Relaxed structures: Pt3Sn

In Pt3Sn, every Sn atom was replaced by Mn, Fe or Pb. Each began in the structure of Pt3Sn, and the atoms and the lattice relaxed within its symmetry.

Pt3Sn (Pm-3m), relaxed in optB88-vdW (SIESTA):
{"group": "Pm-3m", "cell": {"a": 4.081}, "sites": [["Pt", "3c", 0, 0.5, 0.5], ["Sn", "1a", 0, 0, 0]]}

Pt3Fe (Pm-3m), held on the lattice of Pt3Sn, spin-polarized, relaxed in PBE (VASP):
{"group": "Pm-3m", "cell": {"a": 4.06}, "sites": [["Fe", "1a", 0, 0, 0], ["Pt", "3c", 0, 0.5, 0.5]]}

Pt3Fe (Pm-3m), held on the lattice of Pt3Sn, spin-polarized, relaxed in r2SCAN (VASP):
{"group": "Pm-3m", "cell": {"a": 4.029}, "sites": [["Fe", "1a", 0, 0, 0], ["Pt", "3c", 0, 0.5, 0.5]]}
